Computed properties of Nb2WMo2 (R3m)

The starting structure is that of Mo (Fm-3m), with 1/5 of the Mo replaced by W and 2/5 of the Mo replaced by Nb in one ordered arrangement.

Method
The geometry is from PBEsol (Quantum ESPRESSO, 50 Ry cutoff) under symmetry constraints. Single-point runs followed with r2SCAN+rVV10 (VASP). Values from the machine-learned potential PET-MAD-S 1.6 follow a separate relaxation.

Computing times, on virtual CPUs of a shared server
Method | k-points | One run
PBEsol (Quantum ESPRESSO) | 14×14×14 | 2.7 min on 8 CPUs
r2SCAN+rVV10 (VASP) | 14×14×14 | not given
PET-MAD-S 1.6 | n/a | under 1 s on 1 CPU
One run is the wall time to compute the 5-atom cell from scratch, at fixed geometry with those k-points, plus any analysis of its bands, orbitals and charges, which differs between methods.

A machine-learned potential finds that this structure, once disturbed, distorts and gains at least 360 meV per atom. The density of states is a broadened average over interpolated bands, and can be 20% or more from the value at the Fermi level itself.

Structure
The crystal is trigonal, R3m (No. 160, hexagonal axes), with a = 3.037 Å, c = 31.182 Å. Its sites are Nb 3a (0, 0, 0.8008), 3a (0, 0, 0.5996); Mo 3a (0, 0, 0.0011), 3a (0, 0, 0.2003); W 3a (0, 0, 0.3982).

Properties
Formation energy (eV/atom): PBEsol gives 0.313, PET-MAD-S 1.6 gives 0.367
Volume per atom (Å³): PBEsol gives 16.61, PET-MAD-S 1.6 gives 17.22
Density of states at E_F (states/eV per atom): PBEsol gives 0.81, r2SCAN+rVV10 gives 0.73

It has no band gap in PBEsol, and the states at the Fermi level are mainly Nb d and Mo d.

Stability
At 0 K, PET-MAD-S 1.6 finds almost no stiffness against one strain. In PBEsol it is unstable against its elements.